Relaxed structures: KNa2AuO2

Films of KNa2AuO2 with (001) faces were cut to different thicknesses. Each has the bulk's composition, and bare surfaces. The in-plane lattice was held at the bulk's, and all atoms relaxed.

KNa2AuO2 (Pnnm), relaxed in PBE (GPAW):
{"group": "Pnnm", "cell": {"a": 5.55, "b": 10.332, "c": 3.958}, "sites": [["Au", "2a", 0, 0, 0], ["K", "2c", 0, 0.5, 0], ["Na", "4g", 0.0832, 0.772, 0.5], ["O", "4g", 0.2471, 0.8526, 0]]}

The (001) surface of KNa2AuO2 (Pnnm), 4.0 Å film, relaxed in PBE (GPAW):
12
Lattice="5.5502 0 0 0 10.3321 0 0 0 14.979" pbc="T T F"
K 0 5.166 5.013
O 1.27 3.803 6.737
O 4.281 6.529 6.737
Au 2.775 5.166 6.764
Na 2.21 1.824 7.105
Na 3.34 8.508 7.105
Na 4.985 3.342 7.874
Na 0.565 6.99 7.874
Au 0 0 8.215
O 4.045 1.363 8.242
O 1.506 8.969 8.242
K 2.775 0 9.966

The (001) surface of KNa2AuO2 (Pnnm), 5.9 Å film, relaxed in PBE (GPAW):
18
Lattice="5.5502 0 0 0 10.3321 0 0 0 16.9581" pbc="T T F"
Au 0 0 6.441
O 4.341 1.656 6.515
Na 2.251 2.294 6.486
Na 3.299 8.038 6.486
O 1.209 8.677 6.515
K 0 5.166 6.666
K 2.775 0 8.479
Na 5.17 2.267 8.479
O 1.448 3.615 8.479
Au 2.775 5.166 8.479
O 4.102 6.717 8.479
Na 0.38 8.065 8.479
K 0 5.166 10.292
O 4.341 1.656 10.443
O 1.209 8.677 10.443
Au 0 0 10.517
Na 2.251 2.294 10.472
Na 3.299 8.038 10.472

The (001) surface of KNa2AuO2 (Pnnm), 7.9 Å film, relaxed in PBE (GPAW):
24
Lattice="5.5502 0 0 0 10.3321 0 0 0 18.9371" pbc="T T F"
Na 2.194 2.246 6.5
Na 3.356 8.086 6.5
K 0 5.166 6.574
Au 0 0 6.666
O 4.226 1.545 6.75
O 1.324 8.787 6.75
O 1.423 3.625 8.238
Au 2.775 5.166 8.23
O 4.127 6.707 8.238
K 2.775 0 8.594
Na 5.153 2.298 8.624
Na 0.397 8.034 8.624
Na 2.378 2.868 10.313
K 0 5.166 10.343
Na 3.172 7.465 10.313
Au 0 0 10.707
O 4.198 1.541 10.699
O 1.352 8.791 10.699
O 1.451 3.621 12.187
O 4.099 6.711 12.187
Au 2.775 5.166 12.271
K 2.775 0 12.364
Na 4.969 2.92 12.437
Na 0.581 7.412 12.437
